Relaxed structures: NaBi

Films of NaBi with (110) faces were cut to different thicknesses. Each has the bulk's composition, and bare surfaces. Indices refer to the conventional cell of the ordered crystal (P4/mmm). On the cubic axes of the simpler crystal in which Na and Bi aren't told apart, (110) is of the type {100}. The in-plane lattice was held at the bulk's, and all atoms relaxed.

NaBi (P4/mmm), relaxed in PBE (SIESTA):
{"group": "P4/mmm", "cell": {"a": 3.472, "c": 4.898}, "sites": [["Bi", "1a", 0, 0, 0], ["Na", "1d", 0.5, 0.5, 0.5]]}

The (110) surface of NaBi (P4/mmm), 4.8 Å film, relaxed in PBE (SIESTA):
4
Lattice="4.8981 0 0 0 4.91 0 0 0 15.3967" pbc="T T F"
Na 2.449 0 6.419
Bi 0 2.455 6.715
Bi 0 0 8.682
Na 2.449 2.455 8.978

The (110) surface of NaBi (P4/mmm), 7.2 Å film, relaxed in PBE (SIESTA):
6
Lattice="4.8981 0 0 0 4.91 0 0 0 17.7934" pbc="T T F"
Na 2.449 0 6.172
Bi 0 2.455 6.521
Bi 0 0 8.897
Na 2.449 2.455 8.897
Bi 0 2.455 11.273
Na 2.449 0 11.622

The (110) surface of NaBi (P4/mmm), 9.6 Å film, relaxed in PBE (SIESTA):
8
Lattice="4.8981 0 0 0 4.91 0 0 0 20.1901" pbc="T T F"
Na 2.449 0 6.28
Bi 0 2.455 6.607
Bi 0 0 8.691
Na 2.449 2.455 8.885
Na 2.449 0 11.305
Bi 0 2.455 11.499
Bi 0 0 13.583
Na 2.449 2.455 13.91

The (110) surface of NaBi (P4/mmm), 12.0 Å film, relaxed in PBE (SIESTA):
10
Lattice="4.8981 0 0 0 4.91 0 0 0 22.5869" pbc="T T F"
Na 2.449 0 6.17
Bi 0 2.455 6.474
Bi 0 0 8.702
Na 2.449 2.455 8.822
Na 2.449 0 11.293
Bi 0 2.455 11.293
Na 2.449 2.455 13.765
Bi 0 0 13.885
Bi 0 2.455 16.112
Na 2.449 0 16.417
